Crystal record: LiNi5 (Cmmm)

This crystal was derived from MgNi5 (P-62m) by replacing Mg by Li, then relaxing it anew from a structure of space group Cmmm.

r2SCAN: meta-GGA DFT (VASP), gave the structure
PBEsol: plane-wave DFT (VASP), relaxed for itself
PBEsol+SOC: plane-wave DFT (VASP), at the r2SCAN geometry

Computing times, on virtual CPUs of a shared Intel Xeon server
Method | k-points | One run
r2SCAN (VASP) | 11×11×11 | not given
r2SCAN (GPAW) | 11×11×11 | 9.2 min on 8 CPUs
PBEsol (VASP) | 11×11×11 | not given
PBEsol+SOC (VASP) | 11×11×11 | not given
MS0 (VASP) | 11×11×11 | not given
PBEsol+DMFT (w2dynamics) | 12×12×12 | not given
One run is the wall time to compute the 6-atom cell from scratch, at fixed geometry with those k-points, plus any analysis of its bands, orbitals and charges, which differs between methods. DMFT's k-points and times are for primitive cells, which can have fewer atoms, and one run covers its bands and all the iterations of its loop.

r2SCAN tends to overstate a metal's moments. The density of states is a broadened average over interpolated bands, and can be 20% or more from the value at the Fermi level itself. The spins were started parallel, and another order may lie lower.

The crystal is orthorhombic (Cmmm). Its primitive cell in JSON:
{"lattice_angstrom": [[1.7443, -5.2361, 0.0], [1.7443, 5.2361, 0.0], [0.0, 0.0, 3.4646]], "species": ["Li", "Ni", "Ni", "Ni", "Ni", "Ni"], "fractional": [[0.0, 0.0, 0.0], [0.5, 0.5, 0.5], [0.669, 0.331, 0.0], [0.331, 0.669, 0.0], [0.8323, 0.1677, 0.5], [0.1677, 0.8323, 0.5]]}

Method | Formation energy (eV/atom) | Spin moment per atom (μB) | Volume per atom (Å³) | Density of states at E_F (states/eV per atom)
r2SCAN | 0.039 | 0.50 | 10.55 | 0.96
PBEsol | 0.036 | 0.42 | 10.39 | 1.24
PBEsol+SOC | n/a | 0.43 | n/a | 1.26

It has no band gap in r2SCAN, and the states at the Fermi level are mainly Ni d. Dynamical mean-field theory (PBEsol+DMFT in w2dynamics; U = 8.5 eV and J = 0.93 eV on Ni d) describes the paramagnet at 600 K. Such results depend on U and J. The paramagnet is a Fermi liquid. It has a mass enhancement of 2.3 and no large unscreened d moment.

At 0 K, the machine-learned potential MACE-MPA-0 finds no imaginary vibration in a supercell of 48 atoms. In r2SCAN it is unstable against its elements.